Relaxed structures: CaGa2P2

Films of CaGa2P2 with (11-20) faces were cut to different thicknesses. Each has the bulk's composition, and bare surfaces. Indices refer to the conventional cell of the ordered crystal (P63/mmc). The in-plane lattice was held at the bulk's, and all atoms relaxed.

The (11-20) surface of CaGa2P2 (P63/mmc), 3.9 Å film, relaxed in PBE (Quantum ESPRESSO):
20
Lattice="16.5191 0 0 0 6.6993 0 0 0 14.9347" pbc="T T F"
P 1.726 1.173 6.449
P 6.534 1.173 6.449
P 9.985 5.527 6.449
P 14.793 5.527 6.449
Ca 0 3.35 6.602
Ca 8.26 3.35 6.602
Ga 11.18 0.659 7.217
Ga 13.599 0.659 7.217
Ga 2.92 6.04 7.217
Ga 5.339 6.04 7.217
Ga 2.92 2.69 7.718
Ga 5.339 2.69 7.718
Ga 11.18 4.009 7.718
Ga 13.599 4.009 7.718
Ca 0 0 8.333
Ca 8.26 0 8.333
P 9.985 2.177 8.486
P 14.793 2.177 8.486
P 1.726 4.522 8.486
P 6.534 4.522 8.486

The (11-20) surface of CaGa2P2 (P63/mmc), 5.8 Å film, relaxed in PBE (Quantum ESPRESSO):
30
Lattice="16.5191 0 0 0 6.6993 0 0 0 16.8694" pbc="T T F"
P 1.784 1.23 6.402
P 6.476 1.23 6.402
P 10.044 5.469 6.402
P 14.735 5.469 6.402
Ca 0 3.35 6.515
Ca 8.26 3.35 6.515
Ga 11.169 0.692 6.871
Ga 13.609 0.692 6.871
Ga 2.91 6.007 6.871
Ga 5.35 6.007 6.871
Ca 0 0 8.435
Ca 8.26 0 8.435
Ga 2.851 2.128 8.435
Ga 5.409 2.128 8.435
P 10.149 2.273 8.435
P 14.629 2.273 8.435
P 1.89 4.427 8.435
P 6.37 4.427 8.435
Ga 11.11 4.571 8.435
Ga 13.669 4.571 8.435
Ga 11.169 0.692 9.998
Ga 13.609 0.692 9.998
Ga 2.91 6.007 9.998
Ga 5.35 6.007 9.998
Ca 0 3.35 10.355
Ca 8.26 3.35 10.355
P 1.784 1.23 10.467
P 6.476 1.23 10.467
P 10.044 5.469 10.467
P 14.735 5.469 10.467

The (11-20) surface of CaGa2P2 (P63/mmc), 7.7 Å film, relaxed in PBE (Quantum ESPRESSO):
40
Lattice="16.5191 0 0 0 6.6993 0 0 0 18.8041" pbc="T T F"
P 1.755 1.227 6.414
P 6.505 1.227 6.414
P 10.014 5.472 6.414
P 14.764 5.472 6.414
Ca 0 3.35 6.589
Ca 8.26 3.35 6.589
Ga 11.169 0.662 6.978
Ga 13.61 0.662 6.978
Ga 2.909 6.037 6.978
Ga 5.35 6.037 6.978
Ca 0 0 8.332
Ca 8.26 0 8.332
Ga 2.886 2.247 8.28
Ga 5.373 2.247 8.28
Ga 11.146 4.452 8.28
Ga 13.633 4.452 8.28
P 10.138 2.224 8.43
P 14.641 2.224 8.43
P 1.879 4.475 8.43
P 6.381 4.475 8.43
P 1.879 1.126 10.374
P 6.381 1.126 10.374
P 10.138 5.574 10.374
P 14.641 5.574 10.374
Ga 11.146 1.103 10.524
Ga 13.633 1.103 10.524
Ca 0 3.35 10.472
Ca 8.26 3.35 10.472
Ga 2.886 5.597 10.524
Ga 5.373 5.597 10.524
Ga 2.909 2.688 11.826
Ga 5.35 2.688 11.826
Ga 11.169 4.012 11.826
Ga 13.61 4.012 11.826
Ca 0 0 12.215
Ca 8.26 0 12.215
P 10.014 2.123 12.39
P 14.764 2.123 12.39
P 1.755 4.577 12.39
P 6.505 4.577 12.39
